Relaxed structures from a DFT study of S on O's site in HfO2 (Pca21)

They can include metastable forms and reference structures, such as a clean host or a free molecule. Learned potentials proposed many of the starting structures, and made any amorphous part.

A periodic cell (Hf64O127S, charge -1, atomic moments summing to 0.7 μB), relaxed in r2SCAN:
192
Lattice="0 10.0601 10.1175 0 10.0601 -10.1175 -10.4923 10.0601 0" pbc="T T T"
O -1.242 10.204 -8.938
O -3.872 14.917 -8.862
O -6.464 15.294 -8.853
O -9.036 19.896 -8.897
O -2.017 13.057 -8.252
O -7.147 17.95 -8.293
Hf -0.146 8.925 -7.608
Hf -2.781 11.282 -7.605
Hf -5.42 13.928 -7.586
Hf -8.04 16.271 -7.578
O -1.395 10.261 -6.362
O -4.059 14.919 -6.321
O -6.666 15.268 -6.325
O -9.188 19.834 -6.325
O -1.502 15.357 -6.235
O -0.691 7.902 -5.795
O -3.315 12.23 -5.769
O -5.948 12.918 -5.775
O -3.362 17.3 -5.789
O -5.954 17.918 -5.781
O -8.551 17.225 -5.742
O -0.7 13.034 -5.595
O -8.43 22.176 -5.623
Hf -2.432 8.91 -5.082
Hf -5.065 11.233 -5.066
Hf -7.698 13.919 -5.057
Hf -10.321 16.276 -5.06
Hf -10.269 21.347 -5.124
Hf -2.469 13.907 -4.999
Hf -5.076 16.26 -5.04
Hf -7.692 18.924 -5.03
O -1.203 5.222 -3.795
O -3.827 9.872 -3.807
O -6.446 10.25 -3.795
O -1.2 10.282 -3.836
O -9.085 14.89 -3.794
O -3.847 14.915 -3.774
O -6.46 15.273 -3.791
O -1.211 15.297 -3.757
O -9.086 19.923 -3.796
O -3.82 19.938 -3.792
O -6.447 20.305 -3.771
O -9.06 24.964 -3.746
O -1.913 7.901 -3.276
O -4.544 12.237 -3.253
O -7.167 12.914 -3.252
O -9.792 17.265 -3.253
O -1.924 17.942 -3.262
O -1.952 12.951 -3.17
O -4.542 17.269 -3.238
O -7.158 17.935 -3.236
O -9.794 22.286 -3.23
O -7.145 22.983 -3.187
Hf -0.171 8.918 -2.562
Hf -0.178 3.854 -2.524
Hf -2.78 6.218 -2.528
Hf -5.408 8.883 -2.533
Hf -8.03 11.228 -2.537
Hf -2.79 11.232 -2.534
Hf -5.429 13.913 -2.515
Hf -0.166 13.922 -2.527
Hf -8.048 16.252 -2.534
Hf -2.793 16.262 -2.515
Hf -5.424 18.942 -2.505
Hf -8.051 21.289 -2.532
O -1.41 5.206 -1.27
O -4.032 9.874 -1.271
O -6.653 10.251 -1.258
O -1.413 10.261 -1.285
O -9.287 14.892 -1.258
O -4.05 14.892 -1.255
O -6.679 15.264 -1.261
O -9.294 19.934 -1.267
O -4.044 19.938 -1.264
O -1.419 15.285 -1.245
O -6.676 20.302 -1.247
O -9.291 24.97 -1.246
O -0.727 7.899 -0.763
O -8.57 17.271 -0.766
O -0.733 2.824 -0.738
O -3.323 7.208 -0.719
O -5.938 7.88 -0.733
O -8.596 12.218 -0.728
O -3.33 12.23 -0.71
O -5.972 12.909 -0.717
O -0.698 12.932 -0.697
O -3.339 17.247 -0.712
O -5.954 17.944 -0.701
O -0.705 17.944 -0.738
O -8.567 22.301 -0.718
O -3.327 22.295 -0.706
O -5.937 22.991 -0.691
O -8.565 27.311 -0.702
Hf -10.351 11.153 -0.138
Hf -2.455 3.862 0.022
Hf -5.077 6.189 -0.015
Hf -7.676 8.864 -0.004
Hf -2.442 8.896 -0.005
Hf -5.056 11.242 0.002
Hf -7.719 13.908 0.03
Hf -2.446 13.918 0.004
Hf -10.311 16.31 -0.032
Hf -5.09 16.251 0.016
Hf -7.712 18.932 0.029
Hf -2.468 18.933 0
Hf -10.307 21.309 -0.003
Hf -5.083 21.29 0.013
Hf -7.701 23.982 0.007
Hf -10.324 26.33 0.014
O -1.281 5.374 1.249
O -1.195 10.265 1.247
O -3.814 9.88 1.26
O -6.4 10.214 1.279
O -9.121 14.946 1.282
O -3.829 14.907 1.268
O -6.468 15.249 1.259
O -1.206 15.282 1.271
O -3.832 19.94 1.261
O -9.058 19.989 1.255
O -6.449 20.305 1.275
O -9.076 24.97 1.272
O -9.753 17.399 1.666
O -4.543 7.207 1.785
O -1.939 7.94 1.839
O -4.534 12.238 1.812
O -7.147 12.878 1.813
O -1.916 12.93 1.82
O -4.539 17.262 1.812
O -7.161 17.942 1.828
O -1.906 17.942 1.801
O -9.782 22.311 1.817
O -4.56 22.286 1.825
O -7.167 22.991 1.813
O -9.783 27.33 1.825
S -9.986 12.118 2.103
Hf -2.843 6.25 2.526
Hf -0.172 8.912 2.526
Hf -2.787 11.245 2.528
Hf -5.417 13.931 2.537
Hf -0.167 13.926 2.536
Hf -2.787 16.273 2.533
Hf -5.413 18.945 2.534
Hf -8.033 21.306 2.535
Hf -5.375 8.863 2.554
Hf -7.857 11.132 2.577
Hf -8.109 16.279 2.587
Hf -0.245 4.228 2.653
O -4.003 9.878 3.793
O -6.565 10.2 3.846
O -1.399 10.283 3.784
O -4.02 14.901 3.794
O -6.625 15.287 3.796
O -1.409 15.29 3.795
O -9.272 19.941 3.779
O -4.02 19.948 3.778
O -6.65 20.316 3.796
O -9.286 24.962 3.796
O -9.178 14.774 3.918
O -0.697 7.925 4.347
O -3.313 12.233 4.348
O -5.92 12.906 4.335
O -0.694 12.932 4.349
O -3.321 17.275 4.333
O -8.571 22.298 4.346
O -8.565 17.273 4.353
O -5.934 17.962 4.352
Hf -2.432 8.896 5.047
Hf -5.046 11.229 5.081
Hf -7.661 13.898 5.097
Hf -2.442 13.926 5.059
Hf -10.299 16.268 5.062
Hf -5.064 16.263 5.054
Hf -7.684 18.956 5.062
Hf -10.316 21.297 5.055
O -1.204 10.251 6.305
O -3.817 14.911 6.323
O -6.435 15.278 6.331
O -9.069 19.943 6.296
O -4.534 12.238 6.879
O -1.917 12.916 6.861
O -9.759 17.278 6.867
O -4.531 17.263 6.873
O -7.154 17.95 6.87
O -9.793 22.279 6.886
Hf -0.182 8.861 7.552
Hf -2.801 11.243 7.588
Hf -5.411 13.919 7.606
Hf -8.038 16.266 7.6
O -1.424 10.221 8.806
O -4.029 14.909 8.849
O -9.263 19.882 8.796
O -6.656 15.278 8.856

A periodic cell (Hf64O127S, charge +1, atomic moments summing to 0.8 μB), relaxed in r2SCAN:
192
Lattice="0 10.0601 10.1175 0 10.0601 -10.1175 -10.4923 10.0601 0" pbc="T T T"
O -1.196 10.255 -8.913
O -3.861 14.892 -8.861
O -6.465 15.287 -8.854
O -9.051 19.915 -8.9
O -7.163 17.954 -8.283
O -1.928 13.003 -8.248
Hf -0.157 8.892 -7.602
Hf -2.804 11.251 -7.585
Hf -5.426 13.925 -7.582
Hf -8.044 16.26 -7.579
O -1.385 10.278 -6.355
O -4.054 14.919 -6.319
O -6.671 15.268 -6.322
O -9.223 19.877 -6.329
O -0.697 7.901 -5.791
O -3.322 12.236 -5.77
O -5.951 12.92 -5.772
O -8.57 17.234 -5.752
O -3.377 17.308 -5.8
O -5.962 17.919 -5.769
O -0.701 13.026 -5.689
O -8.5 22.236 -5.694
Hf -2.434 8.902 -5.07
Hf -5.071 11.241 -5.055
Hf -7.704 13.916 -5.056
Hf -10.328 16.268 -5.055
Hf -10.296 21.339 -5.084
Hf -2.469 13.912 -5.012
Hf -5.084 16.254 -5.035
Hf -7.7 18.903 -5.012
O -1.21 5.221 -3.794
O -3.829 9.873 -3.803
O -6.449 10.249 -3.792
O -1.204 10.269 -3.821
O -9.088 14.893 -3.791
O -3.843 14.907 -3.777
O -6.466 15.274 -3.782
O -1.207 15.286 -3.766
O -9.089 19.936 -3.798
O -3.827 19.937 -3.79
O -6.451 20.301 -3.774
O -9.063 24.973 -3.775
O -1.912 7.898 -3.264
O -1.919 17.926 -3.276
O -4.55 12.235 -3.243
O -7.172 12.912 -3.248
O -1.942 12.933 -3.212
O -9.79 17.265 -3.241
O -4.544 17.265 -3.238
O -7.169 17.937 -3.221
O -9.791 22.296 -3.245
O -7.153 22.984 -3.23
Hf -8.025 11.216 -2.552
Hf -0.18 3.848 -2.537
Hf -2.784 6.215 -2.53
Hf -5.411 8.882 -2.527
Hf -0.174 8.909 -2.545
Hf -2.799 11.231 -2.529
Hf -5.436 13.91 -2.51
Hf -0.174 13.915 -2.516
Hf -8.054 16.248 -2.521
Hf -2.805 16.258 -2.514
Hf -5.418 18.943 -2.509
Hf -8.043 21.293 -2.531
O -1.405 5.205 -1.268
O -4.036 9.87 -1.267
O -6.658 10.246 -1.253
O -1.416 10.254 -1.281
O -9.295 14.89 -1.255
O -4.057 14.899 -1.257
O -6.684 15.267 -1.253
O -1.425 15.278 -1.252
O -9.283 19.934 -1.273
O -4.043 19.935 -1.262
O -6.663 20.311 -1.257
O -9.286 24.96 -1.258
O -0.748 2.813 -0.768
O -3.323 7.198 -0.714
O -5.944 7.87 -0.731
O -0.712 7.903 -0.723
O -8.614 12.211 -0.742
O -3.345 12.232 -0.711
O -5.989 12.911 -0.702
O -0.713 12.921 -0.708
O -8.583 17.263 -0.71
O -3.344 17.253 -0.711
O -5.957 17.943 -0.708
O -0.709 17.945 -0.733
O -8.573 22.294 -0.721
O -3.328 22.292 -0.712
O -5.945 22.982 -0.71
O -8.56 27.297 -0.697
Hf -10.36 11.127 -0.219
Hf -2.46 3.861 -0.009
Hf -5.078 6.179 -0.019
Hf -7.679 8.854 -0.001
Hf -2.452 8.896 0
Hf -5.072 11.233 0
Hf -7.736 13.899 0.003
Hf -2.46 13.918 0.01
Hf -5.096 16.248 0.016
Hf -10.319 16.297 -0.023
Hf -2.469 18.924 0.004
Hf -7.697 18.955 0.001
Hf -10.318 21.299 -0.002
Hf -5.078 21.296 0.008
Hf -7.702 23.971 0.012
Hf -10.325 26.32 0.005
O -1.309 5.358 1.243
O -1.208 10.264 1.25
O -3.826 9.881 1.262
O -6.412 10.211 1.291
O -9.132 14.927 1.285
O -3.845 14.905 1.269
O -6.488 15.24 1.273
O -1.216 15.284 1.268
O -9.079 19.933 1.257
O -3.825 19.938 1.265
O -6.452 20.306 1.266
O -9.084 24.961 1.268
O -4.562 7.201 1.778
O -1.949 7.939 1.846
O -4.58 12.237 1.817
O -7.27 12.853 1.818
O -1.932 12.928 1.817
O -9.816 17.259 1.833
O -4.55 17.263 1.808
O -7.169 17.948 1.813
O -1.918 17.96 1.808
O -9.788 22.296 1.81
O -4.53 22.298 1.818
O -7.16 22.977 1.811
O -9.788 27.323 1.816
S -9.976 12.206 1.969
Hf -2.874 6.261 2.52
Hf -0.179 8.909 2.53
Hf -2.802 11.244 2.528
Hf -0.175 13.919 2.533
Hf -2.8 16.271 2.533
Hf -5.412 18.952 2.533
Hf -8.044 21.295 2.531
Hf -0.304 4.253 2.632
Hf -5.383 8.856 2.559
Hf -7.882 11.063 2.594
Hf -5.436 13.918 2.551
Hf -8.042 16.289 2.552
O -4.024 9.884 3.797
O -1.415 10.27 3.778
O -4.057 14.91 3.786
O -9.308 14.975 3.843
O -6.683 15.268 3.8
O -1.425 15.286 3.793
O -9.283 19.948 3.774
O -4.02 19.95 3.782
O -6.651 20.315 3.792
O -9.296 24.963 3.795
O -1.492 5.347 3.863
O -6.591 10.195 3.854
O -3.331 12.24 4.341
O -5.949 12.905 4.336
O -0.705 12.927 4.342
O -3.326 17.272 4.339
O -5.945 17.949 4.332
O -8.575 22.295 4.341
O -0.694 7.931 4.371
O -8.573 17.292 4.352
Hf -2.457 8.905 5.046
Hf -5.058 11.235 5.083
Hf -7.697 13.904 5.09
Hf -2.451 13.924 5.056
Hf -10.319 16.329 5.139
Hf -5.071 16.272 5.067
Hf -7.686 18.96 5.056
Hf -10.322 21.297 5.051
O -1.218 10.252 6.301
O -3.824 14.91 6.318
O -6.441 15.274 6.328
O -9.078 19.932 6.287
O -1.922 12.918 6.85
O -4.537 12.234 6.874
O -9.767 17.261 6.899
O -4.534 17.261 6.874
O -7.159 17.947 6.867
O -9.796 22.267 6.884
Hf -0.197 8.865 7.543
Hf -2.806 11.248 7.581
Hf -5.412 13.915 7.595
Hf -8.018 16.257 7.607
O -1.432 10.204 8.797
O -4.022 14.894 8.845
O -9.258 19.857 8.775
O -6.649 15.268 8.853

A periodic cell (Hf64O127S, charge +3, atomic moments summing to 0.8 μB), relaxed in r2SCAN:
192
Lattice="0 10.0601 10.1175 0 10.0601 -10.1175 -10.4923 10.0601 0" pbc="T T T"
O -1.171 10.297 -8.873
O -6.467 15.3 -8.85
O -9.092 19.902 -8.887
O -3.859 14.889 -8.843
O -1.777 12.961 -8.275
O -7.189 17.997 -8.237
Hf -0.196 8.858 -7.597
Hf -2.781 11.261 -7.578
Hf -5.426 13.931 -7.573
Hf -8.046 16.251 -7.574
O -1.38 10.279 -6.332
O -4.051 14.918 -6.301
O -6.673 15.26 -6.321
O -9.261 19.838 -6.312
O -6.598 20.188 -6.189
O -8.584 22.239 -5.865
O -0.718 7.886 -5.795
O -3.316 12.244 -5.771
O -5.95 12.913 -5.77
O -3.391 17.33 -5.803
O -5.965 17.89 -5.75
O -0.711 12.994 -5.749
O -8.57 17.215 -5.732
Hf -5.071 11.239 -5.053
Hf -7.703 13.912 -5.053
Hf -10.334 16.257 -5.056
Hf -2.441 8.906 -5.048
Hf -2.481 13.907 -4.981
Hf -5.077 16.244 -5.019
Hf -10.347 21.319 -5.041
Hf -7.695 18.838 -4.935
O -1.202 5.221 -3.772
O -3.835 9.877 -3.787
O -6.455 10.259 -3.782
O -1.209 10.264 -3.796
O -9.094 14.893 -3.797
O -6.465 15.273 -3.78
O -1.195 15.274 -3.751
O -3.826 19.944 -3.779
O -9.081 19.958 -3.798
O -9.053 24.98 -3.78
O -3.836 14.906 -3.749
O -6.438 20.293 -3.738
O -9.777 17.29 -3.257
O -1.915 17.927 -3.261
O -9.771 22.323 -3.29
O -7.139 22.95 -3.311
O -1.913 7.896 -3.249
O -4.545 12.247 -3.243
O -7.172 12.929 -3.227
O -1.922 12.914 -3.22
O -4.535 17.267 -3.226
O -7.15 17.938 -3.182
Hf -8.032 11.224 -2.553
Hf -0.174 3.835 -2.536
Hf -2.777 6.215 -2.506
Hf -5.418 8.896 -2.515
Hf -0.179 8.908 -2.521
Hf -2.809 11.232 -2.507
Hf -5.423 13.914 -2.508
Hf -0.165 13.919 -2.501
Hf -8.068 16.261 -2.542
Hf -2.802 16.267 -2.49
Hf -5.394 18.946 -2.479
Hf -8.029 21.29 -2.515
O -4.042 9.872 -1.253
O -1.422 10.263 -1.267
O -9.287 14.912 -1.285
O -6.669 15.32 -1.268
O -9.283 19.941 -1.27
O -9.283 24.968 -1.259
O -1.396 5.198 -1.245
O -6.665 10.25 -1.235
O -4.062 14.902 -1.222
O -1.422 15.284 -1.24
O -4.028 19.947 -1.245
O -6.659 20.311 -1.236
O -8.646 12.237 -0.788
O -0.719 2.814 -0.724
O -3.322 7.199 -0.695
O -5.952 7.873 -0.712
O -0.723 7.918 -0.712
O -3.368 12.246 -0.705
O -6.035 12.915 -0.689
O -0.719 12.92 -0.705
O -8.595 17.271 -0.717
O -3.349 17.262 -0.69
O -5.941 17.947 -0.681
O -0.708 17.956 -0.715
O -8.582 22.312 -0.74
O -3.317 22.298 -0.708
O -5.951 22.971 -0.733
O -8.559 27.298 -0.688
Hf -10.358 11.099 -0.183
Hf -7.759 13.982 -0.136
Hf -2.453 3.861 0.01
Hf -5.074 6.172 -0.021
Hf -7.675 8.838 -0.002
Hf -2.464 8.912 0.015
Hf -5.085 11.242 0.002
Hf -2.452 13.922 0.018
Hf -10.332 16.319 -0.012
Hf -5.088 16.257 0.045
Hf -2.468 18.939 0.003
Hf -7.691 18.952 0.009
Hf -10.318 21.299 0.007
Hf -5.073 21.306 0.027
Hf -7.7 23.973 0.015
Hf -10.323 26.318 0.012
O -9.129 14.98 1.235
O -1.328 5.382 1.269
O -3.842 9.906 1.28
O -6.423 10.224 1.327
O -1.214 10.275 1.26
O -3.807 14.926 1.306
O -6.483 15.067 1.275
O -1.205 15.289 1.284
O -9.072 19.933 1.262
O -3.809 19.941 1.279
O -6.44 20.297 1.284
O -9.079 24.957 1.268
O -7.886 12.727 1.713
O -4.577 7.199 1.778
O -4.672 12.272 1.805
S -9.505 12.519 1.833
O -1.954 12.929 1.824
O -4.558 17.241 1.843
O -9.822 17.27 1.844
O -7.147 17.906 1.798
O -1.93 17.977 1.808
O -9.785 22.299 1.81
O -4.487 22.322 1.813
O -7.14 22.966 1.797
O -9.792 27.313 1.829
O -1.964 7.958 1.86
Hf -2.889 6.282 2.53
Hf -0.189 8.92 2.539
Hf -2.815 11.252 2.543
Hf -0.174 13.914 2.539
Hf -5.402 18.956 2.548
Hf -8.042 21.296 2.538
Hf -5.364 8.834 2.587
Hf -5.298 13.994 2.626
Hf -8.058 16.297 2.56
Hf -2.769 16.293 2.555
Hf -0.383 4.254 2.674
Hf -7.917 10.819 2.673
O -4.044 9.91 3.816
O -1.436 10.281 3.785
O -4.022 14.946 3.837
O -9.307 14.958 3.831
O -6.663 15.275 3.798
O -1.42 15.285 3.812
O -9.287 19.945 3.782
O -4.013 19.955 3.79
O -6.652 20.312 3.798
O -9.296 24.958 3.791
O -1.508 5.363 3.898
O -6.034 12.854 4.232
O -3.38 12.29 4.321
O -0.716 12.923 4.348
O -5.946 17.964 4.35
O -8.575 22.295 4.341
O -0.694 7.94 4.385
O -8.569 17.283 4.353
O -3.328 17.291 4.356
Hf -2.457 8.909 5.06
Hf -5.07 11.244 5.107
Hf -7.701 13.936 5.075
Hf -2.434 13.927 5.087
Hf -5.065 16.318 5.111
Hf -7.691 18.966 5.065
Hf -10.323 21.297 5.053
Hf -10.317 16.339 5.153
O -1.22 10.256 6.314
O -3.821 14.919 6.34
O -6.448 15.26 6.315
O -9.085 19.927 6.3
O -4.525 12.253 6.861
O -1.913 12.917 6.872
O -9.765 17.263 6.909
O -4.536 17.267 6.902
O -7.153 17.945 6.873
O -9.794 22.272 6.864
Hf -0.193 8.869 7.549
Hf -2.805 11.249 7.589
Hf -5.408 13.922 7.598
Hf -8.018 16.26 7.612
O -1.416 10.223 8.814
O -6.645 15.265 8.848
O -9.258 19.866 8.795
O -4.018 14.889 8.855

A periodic cell (Hf32O63S, charge +2), relaxed in r2SCAN:
96
Lattice="10.4923 0 0 5.2462 -10.0601 0 5.2462 0 -10.1175" pbc="T T T"
Hf 13.28 -6.231 -10.111
Hf 8.05 -1.181 -10.108
O 19.717 -9.943 -8.951
O 9.197 -4.806 -8.872
O 11.866 -0.274 -8.858
O 6.663 -0.049 -8.884
O 14.571 -9.888 -8.831
O 17.163 -5.268 -8.838
O 11.91 -5.216 -8.809
O 14.54 -4.872 -8.838
O 16.527 -7.879 -8.319
O 13.742 -7.258 -8.305
O 5.933 -2.83 -8.338
O 13.809 -2.17 -8.318
O 8.545 -2.129 -8.26
O 8.87 -7.363 -8.176
O 11.145 -2.964 -8.234
S 10.481 -7.958 -8.122
Hf 18.095 -9.025 -7.556
Hf 15.565 -6.212 -7.57
Hf 7.619 -3.817 -7.593
Hf 13.008 -3.825 -7.554
Hf 10.335 -1.238 -7.569
Hf 5.074 -1.147 -7.599
Hf 13.099 -9.002 -7.506
Hf 10.337 -5.723 -7.427
O 9.089 -9.866 -6.338
O 14.379 -9.911 -6.304
O 6.44 -5.215 -6.326
O 14.334 -4.861 -6.31
O 9.033 -4.705 -6.27
O 6.499 -0.209 -6.336
O 11.71 -0.191 -6.328
O 11.757 -5.1 -6.219
O 7.183 -7.888 -5.787
O 12.432 -7.885 -5.812
O 15.034 -7.232 -5.794
O 7.14 -2.853 -5.778
O 12.425 -2.806 -5.757
O 4.547 -2.175 -5.815
O 9.808 -2.14 -5.715
O 9.833 -7.032 -5.649
Hf 10.673 -8.826 -5.096
Hf 15.931 -8.884 -5.023
Hf 8.039 -6.203 -5.022
Hf 13.302 -6.204 -5.022
Hf 5.417 -3.847 -5.041
Hf 8.021 -1.198 -5.031
Hf 13.328 -1.166 -5.035
Hf 10.687 -3.772 -4.934
O 14.521 -9.871 -3.817
O 9.307 -9.845 -3.802
O 6.662 -5.219 -3.779
O 11.934 -5.204 -3.75
O 9.29 -4.827 -3.757
O 14.545 -4.845 -3.785
O 6.651 -0.172 -3.809
O 11.92 -0.186 -3.814
O 11.211 -7.874 -3.267
O 13.839 -7.207 -3.262
O 8.578 -2.196 -3.25
O 5.957 -7.918 -3.22
O 8.562 -7.192 -3.218
O 5.967 -2.852 -3.239
O 11.237 -2.855 -3.188
O 3.358 -2.166 -3.247
Hf 12.93 -8.879 -2.559
Hf 10.305 -1.185 -2.571
Hf 7.739 -8.903 -2.537
Hf 5.092 -6.213 -2.53
Hf 10.32 -6.207 -2.527
Hf 7.702 -3.88 -2.512
Hf 12.983 -3.845 -2.508
Hf 5.093 -1.159 -2.536
O 9.093 -9.876 -1.254
O 14.324 -9.912 -1.343
O 11.724 -5.239 -1.252
O 3.853 -4.854 -1.271
O 1.254 -0.283 -1.325
O 6.471 -0.19 -1.273
O 6.457 -5.246 -1.242
O 9.084 -4.857 -1.244
O 4.487 -7.233 -0.761
O 7.115 -7.914 -0.714
O 12.416 -7.896 -0.712
O 9.774 -7.224 -0.711
O 1.945 -2.895 -0.67
O 7.149 -2.892 -0.697
O 4.543 -2.173 -0.702
O 9.782 -2.191 -0.744
Hf 5.368 -8.996 -0.242
Hf 13.258 -6.163 -0.078
Hf 10.672 -8.903 -0.01
Hf 5.425 -3.857 -0.014
Hf 10.651 -3.866 -0.01
Hf 8.035 -1.2 -0.034

A periodic cell (Hf64O127S, charge +4), relaxed in r2SCAN:
192
Lattice="0 10.0601 10.1175 0 10.0601 -10.1175 -10.4923 10.0601 0" pbc="T T T"
O -1.159 10.334 -8.827
O -3.863 14.896 -8.843
O -6.472 15.32 -8.849
O -1.675 13.032 -8.223
O -7.2 18.033 -8.248
Hf -2.772 11.277 -7.567
Hf -5.427 13.94 -7.582
Hf -8.041 16.279 -7.571
Hf -0.17 8.895 -7.546
S -9.976 22.479 -6.907
O -1.396 10.247 -6.264
O -4.06 14.942 -6.302
O -6.665 15.284 -6.321
O -9.146 19.866 -6.283
O -8.653 22.422 -5.995
O -3.259 12.287 -5.783
O -0.535 12.829 -5.766
O -5.927 12.929 -5.771
O -3.376 17.315 -5.783
O -5.944 17.931 -5.782
O -0.674 7.921 -5.746
O -8.56 17.224 -5.725
Hf -7.694 13.917 -5.06
Hf -2.474 8.854 -5.031
Hf -5.059 11.256 -5.045
Hf -2.536 13.993 -4.995
Hf -10.323 16.249 -5.047
Hf -5.093 16.273 -5.02
Hf -7.646 18.874 -5.021
Hf -10.331 20.991 -4.859
O -1.209 5.209 -3.805
O -3.815 9.893 -3.786
O -6.436 10.272 -3.784
O -9.08 14.886 -3.807
O -3.827 14.92 -3.772
O -6.453 15.27 -3.779
O -1.188 15.25 -3.805
O -3.832 19.94 -3.784
O -6.455 20.308 -3.776
O -9.056 24.989 -3.768
O -1.22 10.161 -3.711
O -9.065 19.858 -3.74
O -1.87 12.875 -3.333
O -1.906 17.932 -3.265
O -9.74 22.271 -3.333
O -7.149 22.978 -3.286
O -1.913 7.857 -3.235
O -4.518 12.265 -3.25
O -7.17 12.919 -3.234
O -9.797 17.219 -3.192
O -4.535 17.268 -3.222
O -7.139 17.926 -3.231
Hf -0.168 3.853 -2.542
Hf -2.799 6.197 -2.525
Hf -5.42 8.895 -2.522
Hf -8.031 11.234 -2.527
Hf -2.799 11.246 -2.498
Hf -5.435 13.916 -2.5
Hf -0.152 13.903 -2.524
Hf -8.026 16.239 -2.538
Hf -2.796 16.292 -2.487
Hf -5.406 18.953 -2.495
Hf -8.008 21.302 -2.486
Hf -0.174 8.812 -2.429
O -1.392 5.202 -1.297
O -4.048 9.884 -1.257
O -9.26 14.896 -1.287
O -4.046 14.915 -1.256
O -1.406 15.274 -1.278
O -9.284 24.971 -1.258
O -1.434 10.246 -1.238
O -6.672 10.253 -1.241
O -6.663 15.289 -1.248
O -4.024 19.945 -1.245
O -9.282 19.954 -1.248
O -6.644 20.322 -1.246
O -0.722 12.903 -0.762
O -0.699 2.865 -0.68
O -3.339 7.209 -0.711
O -5.978 7.884 -0.716
O -0.729 7.91 -0.665
O -8.639 12.218 -0.681
O -3.347 12.263 -0.73
O -5.991 12.915 -0.715
O -8.583 17.295 -0.722
O -3.329 17.268 -0.692
O -5.948 17.956 -0.697
O -0.714 17.96 -0.718
O -8.577 22.321 -0.743
O -3.299 22.305 -0.703
O -5.944 22.98 -0.72
O -8.565 27.316 -0.695
Hf -10.385 11.142 -0.17
Hf -10.285 16.308 -0.09
Hf -2.459 3.885 -0.017
Hf -5.081 6.184 -0.027
Hf -7.686 8.857 0
Hf -2.481 8.909 0.033
Hf -5.049 11.257 -0.013
Hf -7.719 13.903 -0.023
Hf -2.45 13.941 0.006
Hf -5.093 16.262 0.022
Hf -2.46 18.934 0.028
Hf -7.678 18.975 0.013
Hf -10.327 21.304 0.017
Hf -5.048 21.311 0.024
Hf -7.702 23.987 0.023
Hf -10.324 26.331 0.005
O -1.388 5.491 1.138
O -9.084 10.101 1.249
O -9.152 14.914 1.226
O -3.823 9.912 1.278
O -6.373 10.202 1.262
O -1.199 10.276 1.276
O -3.848 14.907 1.265
O -6.497 15.235 1.284
O -1.216 15.305 1.26
O -9.073 19.929 1.274
O -3.795 19.964 1.285
O -6.429 20.324 1.276
O -9.083 24.995 1.269
O -4.585 7.213 1.767
O -4.59 12.249 1.815
O -7.328 12.84 1.79
O -1.924 12.936 1.798
O -4.543 17.278 1.815
O -7.165 17.968 1.822
O -1.904 17.988 1.84
O -9.768 22.321 1.796
O -4.444 22.345 1.813
O -7.134 22.982 1.807
O -9.766 27.396 1.795
O -1.978 7.986 1.895
O -9.848 17.199 1.86
Hf -0.31 4.477 2.443
Hf -2.912 6.309 2.526
Hf -0.177 8.914 2.542
Hf -7.765 11.023 2.486
Hf -2.783 11.262 2.544
Hf -0.172 13.928 2.535
Hf -8.03 16.325 2.546
Hf -2.8 16.265 2.518
Hf -5.394 18.975 2.548
Hf -8.041 21.304 2.542
Hf -5.344 8.868 2.565
Hf -5.431 13.924 2.552
O -1.479 5.32 3.821
O -4.011 9.894 3.809
O -6.565 10.222 3.842
O -1.404 10.281 3.797
O -4.06 14.909 3.783
O -9.314 14.998 3.823
O -6.657 15.322 3.808
O -1.422 15.3 3.787
O -9.278 19.952 3.794
O -4.003 19.983 3.792
O -6.641 20.335 3.799
O -9.29 24.974 3.783
O -3.357 12.266 4.341
O -6.047 12.888 4.317
O -0.709 12.931 4.339
O -3.319 17.263 4.332
O -5.926 17.981 4.346
O -8.574 22.304 4.345
O -0.693 7.933 4.375
O -8.551 17.301 4.357
Hf -2.448 8.918 5.057
Hf -5.048 11.25 5.093
Hf -2.442 13.935 5.063
Hf -7.632 14.059 5.128
Hf -5.052 16.302 5.065
Hf -10.304 16.359 5.141
Hf -7.677 18.986 5.067
Hf -10.319 21.306 5.064
O -1.218 10.257 6.325
O -3.836 14.91 6.32
O -6.442 15.297 6.328
O -9.072 19.94 6.318
O -4.533 12.24 6.883
O -1.915 12.921 6.873
O -9.768 17.27 6.908
O -4.532 17.28 6.867
O -7.158 17.963 6.879
O -9.797 22.267 6.907
Hf -0.188 8.88 7.561
Hf -2.8 11.247 7.585
Hf -5.406 13.912 7.608
Hf -8.021 16.29 7.632
O -1.41 10.242 8.839
O -9.28 19.878 8.827
O -4.016 14.888 8.854
O -6.644 15.273 8.854
